Relaxed structures: CsRb4

In CsRb4, every Rb atom was replaced by Na or K. Each began in the structure of CsRb4, and the atoms and the lattice relaxed within its symmetry.

CsRb4 (C2/m), relaxed in LDA:
{"group": "C2/m", "cell": {"a": 22.465, "b": 7.691, "c": 4.716, "beta": 96.9}, "sites": [["Cs", "2b", 0, 0.5, 0], ["Rb", "4i", 0.1022, 0, 0.4312], ["Rb", "4i", 0.2038, 0.5, 0.799]]}

CsK4 (C2/m), held on the lattice of CsRb4, relaxed in LDA:
{"group": "C2/m", "cell": {"a": 22.465, "b": 7.691, "c": 4.716, "beta": 96.9}, "sites": [["Cs", "2b", 0, 0.5, 0], ["K", "4i", 0.1063, 0, 0.4571], ["K", "4i", 0.2075, 0.5, 0.8085]]}
